Relaxed structures: CsRb2KH4

Biaxial strain was applied to CsRb2KH4 in the (001) plane. Positive strain is tensile. The atoms and the rest of the lattice relaxed, so that the only stress is the imposed one.

CsRb2KH4 (P4/mmm), relaxed in HSE06 (our DFT code):
{"group": "P4/mmm", "cell": {"a": 6.072, "c": 6.064}, "sites": [["Cs", "1c", 0.5, 0.5, 0], ["H", "1b", 0, 0, 0.5], ["H", "1d", 0.5, 0.5, 0.5], ["H", "2f", 0, 0.5, 0], ["K", "1a", 0, 0, 0], ["Rb", "2e", 0, 0.5, 0.5]]}

CsRb2KH4 (P4/mmm), relaxed in N12 (VASP):
{"group": "P4/mmm", "cell": {"a": 6.039, "c": 6.032}, "sites": [["Cs", "1c", 0.5, 0.5, 0], ["H", "1b", 0, 0, 0.5], ["H", "1d", 0.5, 0.5, 0.5], ["H", "2f", 0, 0.5, 0], ["K", "1a", 0, 0, 0], ["Rb", "2e", 0, 0.5, 0.5]]}

CsRb2KH4 (P4/mmm), relaxed in PBEsol+D3(BJ) (GPAW):
{"group": "P4/mmm", "cell": {"a": 5.829, "c": 5.819}, "sites": [["Cs", "1c", 0.5, 0.5, 0], ["H", "1b", 0, 0, 0.5], ["H", "1d", 0.5, 0.5, 0.5], ["H", "2f", 0, 0.5, 0], ["K", "1a", 0, 0, 0], ["Rb", "2e", 0, 0.5, 0.5]]}

CsRb2KH4 (P4/mmm), relaxed in revTPSS (VASP):
{"group": "P4/mmm", "cell": {"a": 6.066, "c": 6.057}, "sites": [["Cs", "1c", 0.5, 0.5, 0], ["H", "1b", 0, 0, 0.5], ["H", "1d", 0.5, 0.5, 0.5], ["H", "2f", 0, 0.5, 0], ["K", "1a", 0, 0, 0], ["Rb", "2e", 0, 0.5, 0.5]]}

CsRb2KH4 (P4/mmm), -1.5% biaxial strain in the (001) plane, relaxed in HSE06 (our DFT code):
{"group": "P4/mmm", "cell": {"a": 5.981, "c": 6.098}, "sites": [["Cs", "1c", 0.5, 0.5, 0], ["H", "1b", 0, 0, 0.5], ["H", "1d", 0.5, 0.5, 0.5], ["H", "2f", 0, 0.5, 0], ["K", "1a", 0, 0, 0], ["Rb", "2e", 0, 0.5, 0.5]]}

CsRb2KH4 (P4/mmm), -1.5% biaxial strain in the (001) plane, relaxed in PBEsol (our DFT code):
{"group": "P4/mmm", "cell": {"a": 5.884, "c": 5.991}, "sites": [["Cs", "1c", 0.5, 0.5, 0], ["H", "1b", 0, 0, 0.5], ["H", "1d", 0.5, 0.5, 0.5], ["H", "2f", 0, 0.5, 0], ["K", "1a", 0, 0, 0], ["Rb", "2e", 0, 0.5, 0.5]]}

CsRb2KH4 (P4/mmm), -1.5% biaxial strain in the (001) plane, relaxed in r2SCAN (our DFT code):
{"group": "P4/mmm", "cell": {"a": 5.967, "c": 6.074}, "sites": [["Cs", "1c", 0.5, 0.5, 0], ["H", "1b", 0, 0, 0.5], ["H", "1d", 0.5, 0.5, 0.5], ["H", "2f", 0, 0.5, 0], ["K", "1a", 0, 0, 0], ["Rb", "2e", 0, 0.5, 0.5]]}

CsRb2KH4 (P4/mmm), -1.5% biaxial strain in the (001) plane, relaxed in N12 (VASP):
{"group": "P4/mmm", "cell": {"a": 5.948, "c": 6.068}, "sites": [["Cs", "1c", 0.5, 0.5, 0], ["H", "1b", 0, 0, 0.5], ["H", "1d", 0.5, 0.5, 0.5], ["H", "2f", 0, 0.5, 0], ["K", "1a", 0, 0, 0], ["Rb", "2e", 0, 0.5, 0.5]]}

CsRb2KH4 (P4/mmm), -1.5% biaxial strain in the (001) plane, relaxed in revTPSS (VASP):
{"group": "P4/mmm", "cell": {"a": 5.975, "c": 6.087}, "sites": [["Cs", "1c", 0.5, 0.5, 0], ["H", "1b", 0, 0, 0.5], ["H", "1d", 0.5, 0.5, 0.5], ["H", "2f", 0, 0.5, 0], ["K", "1a", 0, 0, 0], ["Rb", "2e", 0, 0.5, 0.5]]}

CsRb2KH4 (P4/mmm), -3% biaxial strain in the (001) plane, relaxed in HSE06 (our DFT code):
{"group": "P4/mmm", "cell": {"a": 5.89, "c": 6.134}, "sites": [["Cs", "1c", 0.5, 0.5, 0], ["H", "1b", 0, 0, 0.5], ["H", "1d", 0.5, 0.5, 0.5], ["H", "2f", 0, 0.5, 0], ["K", "1a", 0, 0, 0], ["Rb", "2e", 0, 0.5, 0.5]]}

CsRb2KH4 (P4/mmm), -3% biaxial strain in the (001) plane, relaxed in PBEsol (our DFT code):
{"group": "P4/mmm", "cell": {"a": 5.795, "c": 6.019}, "sites": [["Cs", "1c", 0.5, 0.5, 0], ["H", "1b", 0, 0, 0.5], ["H", "1d", 0.5, 0.5, 0.5], ["H", "2f", 0, 0.5, 0], ["K", "1a", 0, 0, 0], ["Rb", "2e", 0, 0.5, 0.5]]}

CsRb2KH4 (P4/mmm), -3% biaxial strain in the (001) plane, relaxed in r2SCAN (our DFT code):
{"group": "P4/mmm", "cell": {"a": 5.876, "c": 6.101}, "sites": [["Cs", "1c", 0.5, 0.5, 0], ["H", "1b", 0, 0, 0.5], ["H", "1d", 0.5, 0.5, 0.5], ["H", "2f", 0, 0.5, 0], ["K", "1a", 0, 0, 0], ["Rb", "2e", 0, 0.5, 0.5]]}

CsRb2KH4 (P4/mmm), -3% biaxial strain in the (001) plane, relaxed in N12 (VASP):
{"group": "P4/mmm", "cell": {"a": 5.858, "c": 6.105}, "sites": [["Cs", "1c", 0.5, 0.5, 0], ["H", "1b", 0, 0, 0.5], ["H", "1d", 0.5, 0.5, 0.5], ["H", "2f", 0, 0.5, 0], ["K", "1a", 0, 0, 0], ["Rb", "2e", 0, 0.5, 0.5]]}

CsRb2KH4 (P4/mmm), -3% biaxial strain in the (001) plane, relaxed in revTPSS (VASP):
{"group": "P4/mmm", "cell": {"a": 5.884, "c": 6.117}, "sites": [["Cs", "1c", 0.5, 0.5, 0], ["H", "1b", 0, 0, 0.5], ["H", "1d", 0.5, 0.5, 0.5], ["H", "2f", 0, 0.5, 0], ["K", "1a", 0, 0, 0], ["Rb", "2e", 0, 0.5, 0.5]]}

CsRb2KH4 (P4/mmm), -4.5% biaxial strain in the (001) plane, relaxed in HSE06 (our DFT code):
{"group": "P4/mmm", "cell": {"a": 5.799, "c": 6.171}, "sites": [["Cs", "1c", 0.5, 0.5, 0], ["H", "1b", 0, 0, 0.5], ["H", "1d", 0.5, 0.5, 0.5], ["H", "2f", 0, 0.5, 0], ["K", "1a", 0, 0, 0], ["Rb", "2e", 0, 0.5, 0.5]]}

CsRb2KH4 (P4/mmm), -4.5% biaxial strain in the (001) plane, relaxed in PBEsol (our DFT code):
{"group": "P4/mmm", "cell": {"a": 5.705, "c": 6.046}, "sites": [["Cs", "1c", 0.5, 0.5, 0], ["H", "1b", 0, 0, 0.5], ["H", "1d", 0.5, 0.5, 0.5], ["H", "2f", 0, 0.5, 0], ["K", "1a", 0, 0, 0], ["Rb", "2e", 0, 0.5, 0.5]]}

CsRb2KH4 (P4/mmm), -4.5% biaxial strain in the (001) plane, relaxed in r2SCAN (our DFT code):
{"group": "P4/mmm", "cell": {"a": 5.785, "c": 6.128}, "sites": [["Cs", "1c", 0.5, 0.5, 0], ["H", "1b", 0, 0, 0.5], ["H", "1d", 0.5, 0.5, 0.5], ["H", "2f", 0, 0.5, 0], ["K", "1a", 0, 0, 0], ["Rb", "2e", 0, 0.5, 0.5]]}

CsRb2KH4 (P4/mmm), -4.5% biaxial strain in the (001) plane, relaxed in N12 (VASP):
{"group": "P4/mmm", "cell": {"a": 5.767, "c": 6.145}, "sites": [["Cs", "1c", 0.5, 0.5, 0], ["H", "1b", 0, 0, 0.5], ["H", "1d", 0.5, 0.5, 0.5], ["H", "2f", 0, 0.5, 0], ["K", "1a", 0, 0, 0], ["Rb", "2e", 0, 0.5, 0.5]]}

CsRb2KH4 (P4/mmm), -4.5% biaxial strain in the (001) plane, relaxed in PBEsol+D3(BJ) (GPAW):
{"group": "P4/mmm", "cell": {"a": 5.567, "c": 5.861}, "sites": [["Cs", "1c", 0.5, 0.5, 0], ["H", "1b", 0, 0, 0.5], ["H", "1d", 0.5, 0.5, 0.5], ["H", "2f", 0, 0.5, 0], ["K", "1a", 0, 0, 0], ["Rb", "2e", 0, 0.5, 0.5]]}

CsRb2KH4 (P4/mmm), -4.5% biaxial strain in the (001) plane, relaxed in revTPSS (VASP):
{"group": "P4/mmm", "cell": {"a": 5.793, "c": 6.148}, "sites": [["Cs", "1c", 0.5, 0.5, 0], ["H", "1b", 0, 0, 0.5], ["H", "1d", 0.5, 0.5, 0.5], ["H", "2f", 0, 0.5, 0], ["K", "1a", 0, 0, 0], ["Rb", "2e", 0, 0.5, 0.5]]}

CsRb2KH4 (P4/mmm), -4.5% biaxial strain in the (001) plane, other dimensions held, relaxed in HSE06 (our DFT code):
{"group": "P4/mmm", "cell": {"a": 5.799, "c": 6.064}, "sites": [["Cs", "1c", 0.5, 0.5, 0], ["H", "1b", 0, 0, 0.5], ["H", "1d", 0.5, 0.5, 0.5], ["H", "2f", 0, 0.5, 0], ["K", "1a", 0, 0, 0], ["Rb", "2e", 0, 0.5, 0.5]]}

CsRb2KH4 (P4/mmm), -4.5% biaxial strain in the (001) plane, other dimensions held, relaxed in PBEsol (our DFT code):
{"group": "P4/mmm", "cell": {"a": 5.705, "c": 5.964}, "sites": [["Cs", "1c", 0.5, 0.5, 0], ["H", "1b", 0, 0, 0.5], ["H", "1d", 0.5, 0.5, 0.5], ["H", "2f", 0, 0.5, 0], ["K", "1a", 0, 0, 0], ["Rb", "2e", 0, 0.5, 0.5]]}

CsRb2KH4 (P4/mmm), -4.5% biaxial strain in the (001) plane, other dimensions held, relaxed in r2SCAN (our DFT code):
{"group": "P4/mmm", "cell": {"a": 5.785, "c": 6.048}, "sites": [["Cs", "1c", 0.5, 0.5, 0], ["H", "1b", 0, 0, 0.5], ["H", "1d", 0.5, 0.5, 0.5], ["H", "2f", 0, 0.5, 0], ["K", "1a", 0, 0, 0], ["Rb", "2e", 0, 0.5, 0.5]]}

CsRb2KH4 (P4/mmm), -4.5% biaxial strain in the (001) plane, other dimensions held, relaxed in N12 (VASP):
{"group": "P4/mmm", "cell": {"a": 5.767, "c": 6.032}, "sites": [["Cs", "1c", 0.5, 0.5, 0], ["H", "1b", 0, 0, 0.5], ["H", "1d", 0.5, 0.5, 0.5], ["H", "2f", 0, 0.5, 0], ["K", "1a", 0, 0, 0], ["Rb", "2e", 0, 0.5, 0.5]]}

CsRb2KH4 (P4/mmm), -4.5% biaxial strain in the (001) plane, other dimensions held, relaxed in revTPSS (VASP):
{"group": "P4/mmm", "cell": {"a": 5.793, "c": 6.057}, "sites": [["Cs", "1c", 0.5, 0.5, 0], ["H", "1b", 0, 0, 0.5], ["H", "1d", 0.5, 0.5, 0.5], ["H", "2f", 0, 0.5, 0], ["K", "1a", 0, 0, 0], ["Rb", "2e", 0, 0.5, 0.5]]}
